Relaxed structures from a DFT study of interstitial Ru in MoS2 (R3m)

They can include metastable forms and reference structures, such as a clean host or a free molecule. Learned potentials proposed many of the starting structures, and made any amorphous part.

A periodic cell (Mo16RuS32, charge +2), relaxed in r2SCAN+rVV10:
49
Lattice="6.3508 -3.6667 -6.1949 0 7.3333 -6.1949 6.3508 3.6667 6.1949" pbc="T T T"
Ru 7.938 4.552 -9.23
S 6.321 3.628 -7.807
Mo 6.372 1.794 -6.244
Mo 4.759 4.59 -6.247
Mo 7.94 4.565 -6.225
S 6.433 -1.898 -4.717
S 4.775 0.899 -4.67
S 7.939 0.876 -4.69
S 3.189 3.658 -4.67
S 6.355 3.652 -4.697
S 9.524 3.653 -4.696
S 4.748 6.411 -4.701
S 7.94 6.396 -4.702
S 11.131 6.411 -4.702
S 1.59 6.49 -4.723
S 4.775 -0.943 -1.647
S 7.939 -0.907 -1.624
S 3.203 1.834 -1.633
S 6.347 1.834 -1.587
S 9.531 1.835 -1.587
S 1.588 4.578 -1.638
S 4.778 4.557 -1.578
S 7.939 4.57 -1.571
S 11.1 4.557 -1.578
S 3.208 7.293 -1.614
S 6.37 7.307 -1.581
S 9.508 7.307 -1.581
S 7.939 10.029 -1.63
Mo 3.187 -0.023 -0.121
Mo 6.329 -0.028 -0.063
Mo 9.551 -0.028 -0.063
Mo 1.589 2.739 -0.113
Mo 4.77 8.256 -0.052
Mo 4.772 2.733 -0.024
Mo 7.94 2.727 -0.025
Mo 11.109 2.733 -0.023
Mo 3.158 5.461 -0.049
Mo 6.35 5.483 -0.015
Mo 9.531 5.483 -0.015
Mo 7.94 8.221 -0.017
S 3.096 1.768 1.477
S 6.351 1.799 1.515
S 9.528 1.799 1.515
S 4.754 4.565 1.524
S 7.939 4.559 1.54
S 6.339 7.325 1.525
S 4.752 2.724 4.548
S 6.324 5.501 4.563
Mo 6.343 3.644 6.075

A periodic cell (Mo16RuS32, charge +2, atomic moments summing to 1.8 μB), relaxed in r2SCAN+rVV10:
49
Lattice="6.3508 -3.6667 -6.1949 0 7.3333 -6.1949 6.3508 3.6667 6.1949" pbc="T T T"
Ru 7.939 4.527 -9.155
S 6.289 3.621 -7.799
Mo 6.348 1.796 -6.253
Mo 7.94 4.55 -6.243
Mo 4.745 4.58 -6.235
S 6.398 -1.852 -4.716
S 4.768 0.889 -4.679
S 7.94 0.885 -4.705
S 3.185 3.647 -4.659
S 6.351 3.643 -4.7
S 9.527 3.643 -4.7
S 4.762 6.418 -4.694
S 7.939 6.397 -4.723
S 11.117 6.417 -4.694
S 1.59 6.482 -4.69
S 4.754 -0.945 -1.633
S 7.939 -0.924 -1.617
S 3.196 1.828 -1.632
S 6.353 1.831 -1.61
S 9.527 1.831 -1.609
S 1.588 4.58 -1.632
S 4.791 4.561 -1.598
S 7.94 4.575 -1.581
S 11.087 4.559 -1.596
S 3.237 7.288 -1.603
S 6.381 7.313 -1.575
S 9.497 7.313 -1.575
S 7.939 10.04 -1.6
Mo 3.187 -0.013 -0.092
Mo 6.327 -0.023 -0.078
Mo 9.553 -0.024 -0.077
Mo 1.59 2.744 -0.108
Mo 4.78 2.734 -0.053
Mo 11.101 2.733 -0.051
Mo 3.181 5.463 -0.059
Mo 7.94 2.725 -0.045
Mo 6.355 5.479 -0.02
Mo 9.525 5.479 -0.02
Mo 4.783 8.246 -0.04
Mo 7.94 8.224 -0.002
S 3.134 1.815 1.477
S 6.352 1.802 1.498
S 9.527 1.802 1.499
S 7.939 4.549 1.53
S 4.761 4.556 1.515
S 6.343 7.314 1.535
S 4.774 2.722 4.562
S 6.332 5.494 4.564
Mo 6.343 3.654 6.104

A periodic cell (Mo16RuS32, charge +4), relaxed in r2SCAN+rVV10:
49
Lattice="6.3508 -3.6667 -6.1949 0 7.3333 -6.1949 6.3508 3.6667 6.1949" pbc="T T T"
Ru 7.941 4.572 -9.1
S 6.316 3.619 -7.757
Mo 4.753 -0.933 -6.156
Mo 3.176 1.808 -6.163
Mo 6.364 1.781 -6.222
Mo 1.59 4.552 -6.164
Mo 4.743 4.576 -6.228
Mo 7.942 4.556 -6.235
Mo 3.186 7.305 -6.239
Mo 9.555 7.317 -6.221
S 6.351 3.646 -4.689
S 9.528 3.646 -4.687
S 4.763 6.396 -4.66
S 7.94 6.394 -4.687
S 11.118 6.397 -4.659
S 6.425 -1.893 -4.639
S 4.776 0.906 -4.625
S 7.939 0.89 -4.65
S 3.191 3.654 -4.631
S 1.59 6.465 -4.638
S 4.756 -0.926 -1.593
S 7.94 -0.88 -1.566
S 3.204 1.831 -1.557
S 12.676 1.831 -1.556
S 1.589 4.545 -1.592
S 3.216 7.285 -1.56
S 7.94 10.038 -1.557
S 6.348 1.858 -1.533
S 9.532 1.858 -1.532
S 4.796 4.54 -1.534
S 11.084 4.539 -1.535
S 7.94 4.562 -1.521
S 6.393 7.295 -1.538
S 9.486 7.295 -1.539
Mo 6.326 -0.015 -0.027
Mo 1.59 2.731 -0.041
Mo 4.778 2.734 0.039
Mo 7.941 2.731 0.039
Mo 3.166 5.447 -0.026
Mo 6.355 5.475 0.033
Mo 4.787 8.243 -0.03
Mo 6.346 10.971 -0.043
S 3.106 1.774 1.554
S 6.351 1.796 1.572
S 9.53 1.796 1.572
S 4.753 4.572 1.57
S 7.941 4.563 1.597
S 6.34 7.321 1.564
S 4.773 2.74 4.603

A periodic cell (Mo16RuS32, atomic moments summing to 1.8 μB), relaxed in r2SCAN+rVV10:
49
Lattice="6.3508 -3.6667 -6.1949 0 7.3333 -6.1949 6.3508 3.6667 6.1949" pbc="T T T"
Ru 7.938 4.563 -9.045
S 6.264 3.616 -7.805
Mo 4.759 -0.916 -6.183
Mo 3.175 1.83 -6.174
Mo 6.357 1.812 -6.195
Mo 1.59 4.577 -6.18
Mo 4.749 4.596 -6.196
Mo 7.941 4.58 -6.236
S 6.408 -1.862 -4.657
S 6.373 3.679 -4.674
S 9.507 3.679 -4.675
S 4.751 6.425 -4.652
S 7.941 6.391 -4.679
S 11.131 6.425 -4.652
S 1.59 6.489 -4.652
S 4.77 0.915 -4.624
S 7.941 0.901 -4.649
S 3.183 3.671 -4.623
S 4.774 -0.923 -1.582
S 7.94 -0.822 -1.624
S 3.196 1.846 -1.578
S 12.684 1.847 -1.577
S 1.589 4.598 -1.579
S 3.263 7.283 -1.61
S 7.94 10.061 -1.575
S 6.352 1.852 -1.549
S 9.528 1.852 -1.548
S 4.783 4.576 -1.543
S 7.94 4.583 -1.532
S 11.096 4.575 -1.542
S 6.374 7.324 -1.543
S 9.506 7.324 -1.543
Mo 1.591 2.756 -0.05
Mo 3.182 -0.002 -0.05
Mo 6.334 0.004 -0.007
Mo 9.548 0.004 -0.007
Mo 7.941 2.747 0.016
Mo 4.773 2.751 0.01
Mo 3.173 5.479 -0.001
Mo 6.356 5.497 0.02
Mo 4.781 8.263 -0.002
S 3.124 1.805 1.537
S 6.35 1.824 1.565
S 9.53 1.823 1.566
S 4.76 4.582 1.569
S 7.94 4.577 1.579
S 6.347 7.338 1.571
S 4.756 2.744 4.613
Mo 6.35 3.665 6.145

A periodic cell (Mo16RuS32, charge -2), relaxed in r2SCAN+rVV10:
49
Lattice="6.3508 -3.6667 -6.1949 0 7.3333 -6.1949 6.3508 3.6667 6.1949" pbc="T T T"
Mo 6.37 3.676 -12.313
S 6.362 3.677 -7.771
S 11.114 6.406 -7.618
Mo 7.913 -0.901 -6.234
Mo 6.347 1.836 -6.226
Mo 9.5 1.845 -6.235
Mo 4.762 4.589 -6.223
Mo 7.949 4.588 -6.202
Mo 11.113 4.552 -6.119
Mo 9.506 7.343 -6.119
S 4.762 0.929 -4.662
S 7.935 0.918 -4.671
S 3.182 3.665 -4.667
S 6.343 3.665 -4.667
S 4.763 6.427 -4.677
S 6.354 -1.79 -4.621
S 9.491 3.631 -4.623
S 1.627 6.403 -4.623
S 7.898 6.404 -4.625
S 11.112 6.408 -4.575
S 4.761 -0.924 -1.595
S 7.99 -0.912 -1.552
S 3.179 1.837 -1.569
S 6.344 1.838 -1.57
S 1.573 4.588 -1.594
S 4.762 4.576 -1.571
S 7.952 4.591 -1.596
S 11.114 4.568 -1.575
S 9.513 7.345 -1.576
S 9.54 1.789 -1.548
S 3.205 7.363 -1.549
S 6.319 7.364 -1.549
Mo 3.169 -0.027 -0.044
Mo 6.356 -0.027 -0.046
Mo 4.761 2.749 -0.028
Mo 11.113 2.744 -0.005
Mo 7.962 2.767 -0.042
Mo 6.376 5.512 -0.042
Mo 9.529 5.504 -0.032
Mo 7.926 8.255 -0.006
S 7.94 4.585 1.523
S 3.076 1.784 1.589
S 6.443 1.786 1.584
S 9.52 1.876 1.572
S 4.762 4.682 1.589
S 6.384 7.297 1.572
Ru 4.762 2.738 2.61
S 7.884 2.756 4.644
S 6.336 5.455 4.648

A periodic cell (Mo16RuS32, charge -1, atomic moments summing to 0.9 μB), relaxed in r2SCAN+rVV10:
49
Lattice="6.3508 -3.6667 -6.1949 0 7.3333 -6.1949 6.3508 3.6667 6.1949" pbc="T T T"
Mo 6.373 3.679 -12.314
S 6.362 3.676 -7.766
S 11.115 6.408 -7.6
Mo 7.914 -0.91 -6.234
Mo 6.349 1.836 -6.221
Mo 9.508 1.848 -6.228
Mo 4.763 4.588 -6.218
Mo 7.946 4.587 -6.196
Mo 11.113 4.552 -6.12
Mo 9.504 7.345 -6.12
S 4.762 0.93 -4.66
S 7.939 0.915 -4.672
S 3.183 3.664 -4.661
S 6.342 3.664 -4.661
S 4.762 6.428 -4.677
S 6.354 -1.79 -4.617
S 9.495 3.638 -4.616
S 1.621 6.404 -4.618
S 7.904 6.405 -4.62
S 11.113 6.413 -4.575
S 4.762 -0.925 -1.592
S 3.163 1.826 -1.584
S 6.36 1.826 -1.584
S 1.577 4.59 -1.59
S 4.762 4.595 -1.581
S 7.947 4.59 -1.59
S 11.113 4.57 -1.57
S 9.514 7.343 -1.571
S 7.987 -0.916 -1.55
S 9.544 1.793 -1.547
S 3.2 7.363 -1.546
S 6.325 7.363 -1.545
Mo 4.761 2.747 -0.062
Mo 3.165 -0.023 -0.04
Mo 6.359 -0.022 -0.04
Mo 11.113 2.745 0
Mo 7.96 2.757 -0.039
Mo 6.367 5.514 -0.033
Mo 9.526 5.502 -0.026
Mo 7.93 8.254 -0.001
S 3.101 1.797 1.549
S 6.42 1.799 1.548
S 7.936 4.581 1.523
S 9.521 1.876 1.576
S 4.762 4.652 1.554
S 6.381 7.304 1.579
Ru 4.761 2.736 2.63
S 7.888 2.751 4.646
S 6.332 5.459 4.648

A periodic cell (Mo16RuS32, charge +1, atomic moments summing to 0.9 μB), relaxed in r2SCAN+rVV10:
49
Lattice="6.3508 -3.6667 -6.1949 0 7.3333 -6.1949 6.3508 3.6667 6.1949" pbc="T T T"
Ru 7.937 4.492 -9.155
S 6.267 3.609 -7.829
Mo 7.94 4.547 -6.266
Mo 6.355 1.799 -6.245
Mo 4.748 4.588 -6.228
S 6.414 -1.863 -4.713
S 4.771 0.89 -4.673
S 7.94 0.883 -4.7
S 3.187 3.652 -4.652
S 6.366 3.656 -4.706
S 9.513 3.656 -4.706
S 4.756 6.422 -4.693
S 7.94 6.374 -4.73
S 11.123 6.421 -4.694
S 1.59 6.511 -4.696
S 7.938 -0.904 -1.659
S 4.761 -0.949 -1.636
S 3.197 1.833 -1.636
S 6.352 1.825 -1.603
S 9.527 1.825 -1.603
S 1.588 4.591 -1.632
S 4.788 4.562 -1.587
S 7.94 4.576 -1.574
S 11.091 4.562 -1.586
S 3.26 7.275 -1.635
S 6.379 7.316 -1.567
S 9.499 7.315 -1.567
S 7.939 10.038 -1.604
Mo 3.187 -0.008 -0.1
Mo 6.327 -0.032 -0.071
Mo 9.553 -0.032 -0.071
Mo 1.59 2.746 -0.111
Mo 3.174 5.466 -0.051
Mo 4.776 2.731 -0.045
Mo 7.94 2.723 -0.041
Mo 11.105 2.73 -0.043
Mo 6.354 5.481 -0.015
Mo 9.526 5.481 -0.014
Mo 7.94 8.229 0.006
Mo 4.78 8.255 -0.034
S 3.116 1.803 1.481
S 6.352 1.797 1.502
S 9.527 1.796 1.503
S 7.939 4.548 1.535
S 4.757 4.557 1.52
S 6.341 7.319 1.542
S 4.766 2.719 4.559
S 6.331 5.5 4.56
Mo 6.342 3.658 6.095

A periodic cell (Mo16RuS32, charge +1, atomic moments summing to 2.7 μB), relaxed in r2SCAN+rVV10:
49
Lattice="6.3508 -3.6667 -6.1949 0 7.3333 -6.1949 6.3508 3.6667 6.1949" pbc="T T T"
Ru 7.938 4.56 -9.115
S 6.299 3.617 -7.802
Mo 6.348 1.794 -6.246
Mo 4.745 4.567 -6.245
Mo 7.94 4.564 -6.238
S 6.386 -1.869 -4.716
S 4.764 0.894 -4.678
S 7.94 0.881 -4.699
S 3.176 3.648 -4.676
S 6.35 3.646 -4.702
S 9.529 3.646 -4.702
S 1.589 6.438 -4.711
S 4.751 6.405 -4.698
S 7.94 6.401 -4.703
S 11.128 6.405 -4.698
S 4.772 -0.941 -1.622
S 7.939 -0.873 -1.61
S 3.195 1.824 -1.627
S 6.354 1.836 -1.603
S 9.524 1.836 -1.603
S 1.588 4.576 -1.623
S 4.784 4.558 -1.601
S 7.939 4.565 -1.588
S 11.094 4.558 -1.6
S 3.228 7.284 -1.606
S 6.37 7.304 -1.599
S 9.508 7.304 -1.599
Mo 3.182 -0.023 -0.095
Mo 6.337 -0.005 -0.053
Mo 9.543 -0.005 -0.053
Mo 1.59 2.737 -0.098
Mo 3.181 5.46 -0.051
Mo 4.777 2.736 -0.048
Mo 7.94 2.73 -0.035
Mo 11.104 2.736 -0.048
Mo 6.356 5.478 -0.034
Mo 9.525 5.478 -0.034
Mo 4.784 8.234 -0.05
Mo 7.94 8.218 -0.045
S 3.143 1.798 1.478
S 6.349 1.815 1.515
S 9.531 1.814 1.515
S 4.764 4.561 1.516
S 7.94 4.561 1.525
S 6.352 7.315 1.518
S 4.755 2.726 4.572
S 7.939 2.709 4.572
S 6.333 5.491 4.568
Mo 6.347 3.643 6.1

A periodic cell (Mo16RuS32, charge +3, atomic moments summing to 0.9 μB), relaxed in r2SCAN+rVV10:
49
Lattice="6.3508 -3.6667 -6.1949 0 7.3333 -6.1949 6.3508 3.6667 6.1949" pbc="T T T"
Ru 7.939 4.567 -9.194
S 6.32 3.627 -7.806
Mo 6.367 1.788 -6.26
Mo 4.752 4.585 -6.261
Mo 7.941 4.563 -6.25
S 6.421 -1.89 -4.698
S 4.775 0.902 -4.675
S 7.939 0.886 -4.695
S 6.352 3.648 -4.715
S 9.527 3.648 -4.714
S 3.191 3.655 -4.674
S 4.759 6.404 -4.703
S 7.939 6.4 -4.718
S 11.12 6.404 -4.702
S 1.59 6.468 -4.7
S 4.76 -0.933 -1.645
S 7.939 -0.897 -1.615
S 3.201 1.83 -1.618
S 6.347 1.847 -1.59
S 9.532 1.847 -1.59
S 11.091 4.549 -1.585
S 1.588 4.558 -1.641
S 4.787 4.55 -1.585
S 7.939 4.569 -1.574
S 3.209 7.293 -1.611
S 6.381 7.303 -1.586
S 9.497 7.304 -1.586
S 7.939 10.034 -1.614
Mo 3.185 -0.025 -0.1
Mo 6.326 -0.018 -0.073
Mo 9.553 -0.019 -0.073
Mo 1.589 2.736 -0.098
Mo 3.162 5.455 -0.064
Mo 4.777 8.251 -0.065
Mo 4.774 2.734 -0.022
Mo 7.94 2.731 -0.024
Mo 11.106 2.734 -0.021
Mo 6.352 5.481 -0.017
Mo 9.529 5.481 -0.017
Mo 7.94 8.219 -0.017
S 3.108 1.777 1.495
S 6.352 1.8 1.515
S 9.527 1.8 1.515
S 4.753 4.569 1.52
S 7.94 4.56 1.541
S 6.337 7.321 1.521
S 4.767 2.733 4.551
S 6.327 5.496 4.578
Mo 6.344 3.642 6.095

A periodic cell (Mo16RuS32, charge -1, atomic moments summing to 0.9 μB), relaxed in r2SCAN+rVV10:
49
Lattice="6.3508 -3.6667 -6.1949 0 7.3333 -6.1949 6.3508 3.6667 6.1949" pbc="T T T"
Ru 4.649 4.547 -8.994
S 6.407 3.665 -7.85
Mo 6.351 1.849 -6.235
Mo 4.744 4.596 -6.229
Mo 7.955 4.625 -6.218
Mo 11.113 4.605 -6.191
S 6.363 -1.806 -4.706
S 4.785 0.923 -4.677
S 7.936 0.939 -4.675
S 3.191 3.693 -4.669
S 6.334 3.7 -4.702
S 4.769 6.414 -4.693
S 7.962 6.442 -4.668
S 1.586 6.456 -4.668
S 11.137 6.522 -4.651
S 9.513 3.69 -4.649
S 4.769 -0.828 -1.652
S 7.942 -0.893 -1.597
S 3.205 1.861 -1.589
S 6.37 1.865 -1.561
S 9.518 1.868 -1.579
S 1.61 4.617 -1.591
S 4.776 4.603 -1.555
S 11.096 4.628 -1.594
S 9.368 7.265 -1.647
S 3.197 7.359 -1.568
S 7.916 4.586 -1.543
S 6.326 7.34 -1.544
Mo 9.538 0.02 -0.054
Mo 1.617 2.779 -0.052
Mo 11.14 2.78 -0.073
Mo 3.174 0.025 -0.031
Mo 6.384 0.023 -0.016
Mo 4.774 2.764 -0.01
Mo 7.943 2.765 0.014
Mo 3.181 5.521 -0.017
Mo 6.343 5.51 0.016
Mo 9.511 5.497 0.003
Mo 7.916 8.262 0.001
S 9.622 1.823 1.542
S 3.176 1.854 1.53
S 6.355 1.838 1.557
S 4.749 4.591 1.556
S 7.938 4.593 1.576
S 6.341 7.353 1.571
S 7.958 2.745 4.607
S 4.775 2.754 4.613
S 6.379 5.53 4.576
Mo 6.374 3.696 6.128

A periodic cell (Mo32RuS64, charge +2), relaxed in r2SCAN+rVV10:
97
Lattice="-12.7017 0 0 -6.3508 -11 0 -6.3508 -3.6667 12.3898" pbc="T T T"
Mo -4.763 -2.751 0.021
S -15.882 -9.171 1.528
S -12.705 -9.17 1.531
S -9.523 -9.17 1.531
S -6.347 -9.17 1.528
S -14.292 -6.42 1.531
S -11.114 -6.418 1.53
S -7.936 -6.42 1.533
S -4.763 -6.427 1.543
S -12.701 -3.663 1.531
S -9.527 -3.663 1.532
S -6.356 -3.67 1.537
S -3.171 -3.67 1.537
S -11.114 -0.913 1.528
S -7.947 -0.912 1.542
S -4.763 -0.912 1.536
S -1.58 -0.913 1.542
S -19.054 -11.001 4.619
S -15.875 -11.001 4.617
S -12.69 -11.008 4.631
S -9.536 -11.008 4.633
S -14.315 -8.265 4.591
S -11.113 -8.278 4.59
S -7.911 -8.265 4.593
S -17.464 -8.248 4.617
S -15.878 -5.486 4.632
S -12.726 -5.484 4.591
S -9.501 -5.485 4.591
S -6.349 -5.486 4.632
S -14.3 -2.755 4.634
S -7.926 -2.756 4.632
S -4.762 -2.75 4.638
S -11.114 -2.719 4.594
Mo -12.715 -7.34 6.108
Mo -9.512 -7.34 6.109
Mo -11.114 -4.567 6.11
Mo -17.464 -10.082 6.172
Mo -14.288 -10.084 6.169
Mo -11.115 -10.091 6.195
Mo -7.94 -10.083 6.172
Mo -15.877 -7.331 6.17
Mo -6.351 -7.331 6.17
Mo -14.296 -4.58 6.197
Mo -7.933 -4.58 6.196
Mo -4.763 -4.582 6.194
Mo -12.702 -1.834 6.173
Mo -9.525 -1.833 6.171
Mo -6.35 -1.834 6.193
Mo -3.176 -1.833 6.196
S -19.053 -10.999 7.727
S -15.874 -11 7.726
S -12.706 -10.999 7.737
S -9.523 -10.998 7.739
S -17.464 -8.248 7.726
S -14.277 -8.243 7.708
S -11.113 -8.166 7.693
S -7.95 -8.242 7.71
S -15.879 -5.505 7.738
S -12.629 -5.542 7.694
S -9.598 -5.542 7.695
S -6.349 -5.504 7.738
S -11.113 -2.763 7.711
S -14.286 -2.747 7.739
S -7.941 -2.746 7.738
S -4.764 -2.751 7.75
Ru -11.115 -6.419 9.378
S -22.228 -12.834 10.806
S -19.057 -12.832 10.816
S -15.871 -12.832 10.815
S -12.702 -12.834 10.808
S -20.641 -10.089 10.817
S -17.463 -10.084 10.816
S -14.289 -10.09 10.817
S -11.114 -10.096 10.804
S -19.047 -7.331 10.816
S -15.882 -7.331 10.816
S -12.718 -7.344 10.821
S -9.51 -7.344 10.82
S -17.465 -4.584 10.807
S -14.3 -4.578 10.803
S -11.114 -4.563 10.818
S -7.929 -4.579 10.803
Mo -20.644 -11.919 12.366
Mo -17.465 -11.922 12.366
Mo -14.287 -11.919 12.367
Mo -11.114 -11.92 12.358
Mo -19.056 -9.165 12.366
Mo -15.874 -9.165 12.367
Mo -12.684 -9.184 12.368
Mo -9.545 -9.184 12.366
Mo -17.465 -6.414 12.366
Mo -14.295 -6.392 12.367
Mo -7.934 -6.393 12.366
Mo -15.88 -3.666 12.358
Mo -12.726 -3.675 12.365
Mo -9.503 -3.675 12.366
Mo -6.35 -3.666 12.358

A periodic cell (Mo32RuS64, atomic moments summing to 1.8 μB), relaxed in r2SCAN+rVV10:
97
Lattice="-12.7017 0 0 -6.3508 -11 0 -6.3508 -3.6667 12.3898" pbc="T T T"
Mo -12.719 -10.994 -0.001
Mo -9.509 -10.994 -0.001
Mo -14.289 -8.249 0.005
Mo -11.114 -8.25 0.002
Mo -7.939 -8.25 0.005
Mo -15.881 -5.517 0.002
Mo -12.702 -5.499 0.003
Mo -9.526 -5.499 0.004
Mo -6.347 -5.517 0.002
Mo -14.276 -2.737 0.001
Mo -11.114 -2.749 0.005
Mo -7.952 -2.736 0.001
S -6.331 -3.654 1.525
S -3.196 -3.654 1.525
S -4.763 -0.939 1.522
S -15.88 -9.168 1.554
S -12.701 -9.167 1.559
S -9.527 -9.167 1.559
S -6.348 -9.168 1.554
S -14.289 -6.416 1.56
S -11.114 -6.416 1.557
S -7.939 -6.416 1.56
S -4.763 -6.422 1.562
S -12.703 -3.665 1.56
S -9.526 -3.665 1.56
S -11.114 -0.912 1.554
S -7.944 -0.912 1.56
S -1.583 -0.912 1.559
S -19.053 -10.997 4.623
S -15.875 -10.997 4.623
S -12.694 -11.002 4.628
S -9.533 -11.002 4.629
S -14.306 -8.257 4.603
S -11.113 -8.263 4.598
S -7.921 -8.257 4.603
S -17.464 -8.246 4.622
S -15.879 -5.489 4.628
S -12.715 -5.489 4.598
S -9.512 -5.488 4.597
S -6.348 -5.489 4.627
S -14.298 -2.749 4.628
S -11.113 -2.727 4.603
S -7.929 -2.748 4.627
S -4.762 -2.746 4.636
Mo -12.709 -7.334 6.131
Mo -9.518 -7.334 6.131
Mo -11.113 -4.571 6.131
Mo -12.701 -12.829 6.188
Mo -9.525 -12.83 6.188
Mo -17.464 -10.08 6.177
Mo -14.287 -10.08 6.175
Mo -11.114 -10.078 6.183
Mo -7.94 -10.08 6.174
Mo -15.875 -7.329 6.174
Mo -6.351 -7.329 6.174
Mo -14.288 -4.58 6.181
Mo -7.938 -4.58 6.181
Mo -4.762 -4.581 6.187
Mo -12.702 -1.832 6.174
Mo -9.525 -1.832 6.174
S -19.053 -10.998 7.73
S -15.875 -10.998 7.73
S -12.702 -10.992 7.738
S -9.525 -10.992 7.738
S -17.464 -8.245 7.73
S -14.279 -8.24 7.718
S -11.113 -8.184 7.718
S -7.948 -8.241 7.718
S -15.873 -5.5 7.737
S -12.651 -5.526 7.716
S -9.575 -5.525 7.715
S -6.353 -5.5 7.737
S -11.113 -2.759 7.718
S -14.285 -2.748 7.737
S -7.942 -2.748 7.737
S -4.763 -2.747 7.744
Ru -11.116 -6.423 9.536
S -22.227 -12.831 10.834
S -19.057 -12.822 10.836
S -15.873 -12.822 10.836
S -12.703 -12.831 10.834
S -20.634 -10.091 10.837
S -17.465 -10.082 10.84
S -14.296 -10.091 10.838
S -11.114 -10.088 10.832
S -12.783 -7.381 10.786
S -9.446 -7.38 10.785
S -19.041 -7.333 10.837
S -15.888 -7.334 10.838
S -17.465 -4.583 10.834
S -14.295 -4.58 10.83
S -7.933 -4.58 10.83
S -11.115 -4.489 10.779
Mo -11.114 -11.917 12.387
Mo -11.114 -6.417 12.352
Mo -15.878 -3.665 12.386
Mo -6.349 -3.665 12.386

A periodic cell (Mo32RuS64, charge -2), relaxed in r2SCAN+rVV10:
97
Lattice="-12.7017 0 0 -6.3508 -11 0 -6.3508 -3.6667 12.3898" pbc="T T T"
Mo -17.468 -8.253 0.049
Mo -14.29 -8.257 0.035
Mo -11.111 -8.253 0.05
Mo -15.88 -5.506 0.05
Mo -12.698 -5.508 0.05
Mo -9.525 -5.506 0.032
Mo -6.351 -5.506 0.032
Mo -7.939 -2.758 0.033
Mo -19.031 -10.992 0.128
Mo -15.875 -11.01 0.05
Mo -12.703 -11.01 0.051
Mo -9.548 -10.992 0.129
Mo -7.939 -8.259 0.062
Mo -14.289 -2.78 0.127
Mo -11.115 -2.757 0.063
Mo -4.762 -2.756 0.063
S -15.872 -9.169 1.594
S -12.708 -9.169 1.595
S -9.535 -9.137 1.639
S -6.343 -9.138 1.637
S -14.29 -6.432 1.594
S -11.106 -6.419 1.596
S -7.939 -6.411 1.592
S -4.77 -6.42 1.594
S -12.676 -3.699 1.639
S -9.514 -3.681 1.593
S -6.363 -3.681 1.594
S -3.2 -3.698 1.638
S -11.079 -0.935 1.638
S -7.939 -0.931 1.596
S -4.798 -0.934 1.639
S -1.588 -0.922 1.67
S -19.051 -11.002 4.607
S -15.872 -10.989 4.597
S -12.707 -10.989 4.595
S -9.528 -11.001 4.607
S -17.451 -8.255 4.596
S -14.29 -8.253 4.612
S -11.129 -8.255 4.596
S -7.939 -8.265 4.594
S -15.868 -5.513 4.594
S -12.711 -5.514 4.596
S -9.514 -5.494 4.612
S -6.363 -5.494 4.61
S -14.288 -2.754 4.607
S -7.938 -2.765 4.609
S -11.126 -2.747 4.594
S -4.749 -2.745 4.594
Mo -9.529 -7.355 6.135
Mo -6.351 -7.354 6.134
Mo -11.133 -4.577 6.135
Mo -4.745 -4.575 6.134
Mo -9.544 -1.826 6.134
Mo -6.333 -1.825 6.134
Mo -17.461 -10.082 6.153
Mo -14.29 -10.084 6.163
Mo -11.119 -10.082 6.153
Mo -7.939 -10.088 6.157
Mo -15.876 -7.336 6.162
Mo -12.706 -7.337 6.163
Mo -14.29 -4.591 6.153
Mo -7.939 -4.585 6.157
Mo -12.704 -1.834 6.158
Mo -3.172 -1.832 6.157
S -19.052 -11.001 7.713
S -15.882 -11.004 7.708
S -12.696 -11.003 7.709
S -9.528 -11.001 7.714
S -17.468 -8.254 7.708
S -14.291 -8.253 7.721
S -11.113 -8.257 7.709
S -7.939 -8.245 7.702
S -15.874 -5.498 7.709
S -12.707 -5.499 7.709
S -14.29 -2.754 7.714
S -11.108 -2.756 7.703
S -4.768 -2.755 7.702
S -9.618 -5.556 7.778
S -6.257 -5.554 7.777
S -7.936 -2.647 7.775
Ru -7.938 -4.585 8.823
S -15.874 -12.869 10.912
S -12.706 -12.869 10.911
S -22.235 -12.844 10.877
S -19.045 -12.845 10.878
S -20.64 -10.083 10.877
S -17.468 -10.092 10.874
S -14.289 -10.107 10.874
S -11.11 -10.091 10.873
S -19.074 -7.323 10.914
S -15.891 -7.332 10.874
S -12.687 -7.332 10.874
S -9.502 -7.321 10.913
S -17.49 -4.581 10.914
S -14.288 -4.586 10.875
S -11.087 -4.58 10.914
S -7.939 -4.586 10.994
